Relaxed structures: In2SnGeTe4

One point defect at a time was put into In2SnGeTe4: Ge vacancy; Sn-on-Ge antisite; Ge-on-In antisite (site 2 of 2). The perfect cell has 32 atoms. Its lattice was held, and the atoms relaxed.

In2SnGeTe4 (P2/m), relaxed in r2SCAN+rVV10+SOC:
{"group": "P2/m", "cell": {"a": 7.513, "b": 4.372, "c": 7.558, "beta": 109.15}, "sites": [["Ge", "1g", 0.5, 0, 0.5], ["In", "1a", 0, 0, 0], ["In", "1f", 0, 0.5, 0.5], ["Sn", "1e", 0.5, 0.5, 0], ["Te", "2m", 0.2517, 0, 0.7419], ["Te", "2n", 0.2578, 0.5, 0.262]]}

A neutral Ge vacancy in In2SnGeTe4 (P2/m), 32-atom cell, relaxed in r2SCAN:
{"group": "C2/m", "cell": {"a": 17.591, "b": 8.793, "c": 12.347, "beta": 90.29}, "sites": [["Ge", "2b", 0, 0.5, 0], ["Ge", "4i", 0.2411, 0, 0.4996], ["In", "2c", 0, 0, 0.5], ["In", "2d", 0, 0.5, 0.5], ["In", "4i", 0.2451, 0.5, 0.9999], ["In", "8j", 0.1242, 0.2488, 0.2481], ["Sn", "8j", 0.1244, 0.2483, 0.7515], ["Te", "4i", 0.0011, 0, 0.2554], ["Te", "4i", 0.0016, 0.5, 0.2421], ["Te", "4i", 0.2482, 0, 0.2537], ["Te", "4i", 0.2495, 0.5, 0.2518], ["Te", "8j", 0.125, 0.2547, 0.0019], ["Te", "8j", 0.1289, 0.2428, 0.4973]]}

A neutral Ge vacancy in In2SnGeTe4 (P2/m), 32-atom cell, relaxed in PBEsol:
{"group": "C2/m", "cell": {"a": 17.361, "b": 8.706, "c": 12.203, "beta": 90.77}, "sites": [["Ge", "2b", 0, 0.5, 0], ["Ge", "4i", 0.2479, 0, 0.5003], ["In", "2c", 0, 0, 0.5], ["In", "2d", 0, 0.5, 0.5], ["In", "4i", 0.2443, 0.5, 0.9995], ["In", "8j", 0.1242, 0.2481, 0.2481], ["Sn", "8j", 0.1244, 0.2482, 0.7506], ["Te", "4i", 0.001, 0, 0.2506], ["Te", "4i", 0.0014, 0.5, 0.2429], ["Te", "4i", 0.2488, 0, 0.2545], ["Te", "4i", 0.2492, 0.5, 0.2535], ["Te", "8j", 0.1234, 0.2533, 0.0012], ["Te", "8j", 0.1302, 0.248, 0.4973]]}

A neutral Ge vacancy in In2SnGeTe4 (P2/m), 32-atom cell, relaxed in r2SCAN+rVV10+SOC:
{"group": "C2/m", "cell": {"a": 17.472, "b": 8.744, "c": 12.281, "beta": 90.37}, "sites": [["Ge", "2b", 0, 0.5, 0], ["Ge", "4i", 0.2455, 0, 0.4998], ["In", "2c", 0, 0, 0.5], ["In", "2d", 0, 0.5, 0.5], ["In", "4i", 0.2445, 0.5, 0.9997], ["In", "8j", 0.1243, 0.2481, 0.2483], ["Sn", "8j", 0.1241, 0.2478, 0.7513], ["Te", "4i", 0.0013, 0, 0.2519], ["Te", "4i", 0.0018, 0.5, 0.2433], ["Te", "4i", 0.2484, 0, 0.2538], ["Te", "4i", 0.2492, 0.5, 0.2523], ["Te", "8j", 0.1241, 0.2529, 0.0019], ["Te", "8j", 0.1293, 0.2462, 0.4974]]}

A neutral Sn-on-Ge antisite in In2SnGeTe4 (P2/m), 32-atom cell, relaxed in r2SCAN:
{"group": "C2/m", "cell": {"a": 17.591, "b": 8.793, "c": 12.347, "beta": 90.29}, "sites": [["Ge", "2b", 0, 0.5, 0], ["Ge", "4i", 0.2455, 0, 0.4998], ["In", "2c", 0, 0, 0.5], ["In", "2d", 0, 0.5, 0.5], ["In", "4i", 0.2465, 0, 0.9999], ["In", "8j", 0.1252, 0.252, 0.2509], ["Sn", "2a", 0, 0, 0], ["Sn", "8j", 0.1256, 0.2517, 0.749], ["Te", "4i", 0.0013, 0.5, 0.244], ["Te", "4i", 0.0016, 0, 0.252], ["Te", "4i", 0.2482, 0, 0.2551], ["Te", "4i", 0.249, 0.5, 0.2548], ["Te", "8j", 0.123, 0.2574, 0.0022], ["Te", "8j", 0.1302, 0.2469, 0.4982]]}

A neutral Sn-on-Ge antisite in In2SnGeTe4 (P2/m), 32-atom cell, relaxed in PBEsol:
{"group": "C2/m", "cell": {"a": 17.361, "b": 8.706, "c": 12.203, "beta": 90.77}, "sites": [["Ge", "2b", 0, 0.5, 0], ["Ge", "4i", 0.2488, 0, 0.4999], ["In", "2c", 0, 0, 0.5], ["In", "2d", 0, 0.5, 0.5], ["In", "4i", 0.2459, 0, 0.9998], ["In", "8j", 0.1253, 0.2516, 0.2508], ["Sn", "2a", 0, 0, 0], ["Sn", "8j", 0.1254, 0.2514, 0.7493], ["Te", "4i", 0.0012, 0.5, 0.2441], ["Te", "4i", 0.0014, 0, 0.2516], ["Te", "4i", 0.2482, 0, 0.2552], ["Te", "4i", 0.2493, 0.5, 0.2556], ["Te", "8j", 0.1228, 0.2587, 0.0021], ["Te", "8j", 0.1309, 0.2493, 0.4983]]}

A neutral Sn-on-Ge antisite in In2SnGeTe4 (P2/m), 32-atom cell, relaxed in r2SCAN+rVV10+SOC:
{"group": "C2/m", "cell": {"a": 17.472, "b": 8.744, "c": 12.281, "beta": 90.37}, "sites": [["Ge", "2b", 0, 0.5, 0], ["Ge", "4i", 0.2475, 0, 0.4999], ["In", "2c", 0, 0, 0.5], ["In", "2d", 0, 0.5, 0.5], ["In", "4i", 0.2464, 0, 0.9998], ["In", "8j", 0.1252, 0.2517, 0.2508], ["Sn", "2a", 0, 0, 0], ["Sn", "8j", 0.1255, 0.2515, 0.7491], ["Te", "4i", 0.0013, 0.5, 0.2445], ["Te", "4i", 0.0016, 0, 0.2518], ["Te", "4i", 0.2481, 0, 0.2548], ["Te", "4i", 0.2489, 0.5, 0.255], ["Te", "8j", 0.1232, 0.2577, 0.0022], ["Te", "8j", 0.1301, 0.2484, 0.4983]]}

A neutral Ge-on-In antisite (site 2 of 2) in In2SnGeTe4 (P2/m), 32-atom cell, relaxed in r2SCAN:
{"group": "C2/m", "cell": {"a": 17.591, "b": 8.793, "c": 12.347, "beta": 90.29}, "sites": [["Ge", "2c", 0, 0, 0.5], ["Ge", "8j", 0.1243, 0.2484, 0.7488], ["In", "2d", 0, 0.5, 0.5], ["In", "4i", 0.25, 0.5, 0.9998], ["In", "8j", 0.1247, 0.2495, 0.2506], ["Sn", "2a", 0, 0, 0], ["Sn", "2b", 0, 0.5, 0], ["Sn", "4i", 0.2487, 0.5, 0.5001], ["Te", "4i", 0.0052, 0.5, 0.7478], ["Te", "4i", 0.0053, 0, 0.7451], ["Te", "4i", 0.2447, 0, 0.7525], ["Te", "4i", 0.245, 0.5, 0.752], ["Te", "8j", 0.1216, 0.2429, 0.5046], ["Te", "8j", 0.1264, 0.2499, 0.9951]]}

A neutral Ge-on-In antisite (site 2 of 2) in In2SnGeTe4 (P2/m), 32-atom cell, relaxed in PBEsol:
{"group": "C2/m", "cell": {"a": 17.361, "b": 8.706, "c": 12.203, "beta": 90.77}, "sites": [["Ge", "2c", 0, 0, 0.5], ["Ge", "8j", 0.1245, 0.2489, 0.7488], ["In", "2d", 0, 0.5, 0.5], ["In", "4i", 0.25, 0, 0.0002], ["In", "8j", 0.1247, 0.2495, 0.2506], ["Sn", "2a", 0, 0, 0], ["Sn", "2b", 0, 0.5, 0], ["Sn", "4i", 0.2476, 0.5, 0.4998], ["Te", "4i", 0.0057, 0, 0.7446], ["Te", "4i", 0.0058, 0.5, 0.748], ["Te", "4i", 0.2443, 0.5, 0.7517], ["Te", "4i", 0.2444, 0, 0.7523], ["Te", "8j", 0.1214, 0.2417, 0.5052], ["Te", "8j", 0.1263, 0.2499, 0.9947]]}

A neutral Ge-on-In antisite (site 2 of 2) in In2SnGeTe4 (P2/m), 32-atom cell, relaxed in r2SCAN+rVV10+SOC:
{"group": "C2/m", "cell": {"a": 17.472, "b": 8.744, "c": 12.281, "beta": 90.37}, "sites": [["Ge", "2c", 0, 0, 0.5], ["Ge", "8j", 0.1244, 0.2485, 0.7489], ["In", "2d", 0, 0.5, 0.5], ["In", "4i", 0.25, 0, 0.0002], ["In", "8j", 0.1248, 0.2496, 0.2506], ["Sn", "2a", 0, 0, 0], ["Sn", "2b", 0, 0.5, 0], ["Sn", "4i", 0.2484, 0.5, 0.5], ["Te", "4i", 0.005, 0.5, 0.7478], ["Te", "4i", 0.0051, 0, 0.745], ["Te", "4i", 0.2449, 0, 0.7524], ["Te", "4i", 0.2453, 0.5, 0.7519], ["Te", "8j", 0.1215, 0.2429, 0.5046], ["Te", "8j", 0.1265, 0.25, 0.9952]]}
